Crystal record: W2Te3S (Cm)

This crystal was modelled from WS2 (R3m) by replacing 75% of the S by Te in an ordered pattern.

How was it computed?
r2SCAN+rVV10: meta-GGA DFT (VASP), gave the structure
HSE06@PBE: hybrid DFT (GPAW), at the r2SCAN+rVV10 geometry
rev-vdW-DF2: plane-wave DFT (VASP), relaxed for itself

Computing times, on virtual CPUs of a shared Intel Xeon server
Method | k-points | One run
r2SCAN+rVV10 (VASP) | 4×4×4 | not given
rev-vdW-DF2 (VASP) | 4×4×4 | not given
r2SCAN (VASP) | 4×4×4 | not given
HSE06@PBE (GPAW) | 2×2×2 | 2.8 min on 2 CPUs
One run is the wall time to compute the 12-atom cell from scratch, at fixed geometry with those k-points, plus any analysis of its bands, orbitals and charges, which differs between methods.

Spin-orbit coupling is left out of the properties listed below, though the crystal holds Te and W. The formation energy's elemental references include the S8 molecule.

Where are the atoms?
The crystal is monoclinic (Cm). Its primitive cell in POSCAR format:
W2Te3S
1.0
-3.4428 5.9556 0.0601
-3.4363 -5.9519 0
-0.0615 4.0035 7.2078
Te S W
6 2 4
Direct
0.923 0.084 0.7453
0.923 0.5843 0.7453
0.4292 0.5803 0.7313
0.2401 0.2525 0.2649
0.7421 0.7483 0.2506
0.7421 0.2444 0.2506
0.4082 0.1028 0.7974
0.2641 0.731 0.1979
0.0133 0.0055 0.9978
0.011 0.5048 0.9986
0.4894 0.9938 0.9979
0.4894 0.4935 0.9979

What does the calculation predict?
Band gap (eV): r2SCAN+rVV10 gives 0.96, HSE06@PBE gives 1.24, rev-vdW-DF2 gives 0.84
Formation energy (eV/atom): r2SCAN+rVV10 gives −0.277, rev-vdW-DF2 gives −0.254
Volume per atom (Å³): r2SCAN+rVV10 gives 24.53, rev-vdW-DF2 gives 24.21
Harmonic-mean electron mass (m_e): r2SCAN+rVV10 gives 0.618, rev-vdW-DF2 gives 0.602

In r2SCAN+rVV10 the gap is indirect; the valence edge is mainly W d; the conduction edge is mainly W d.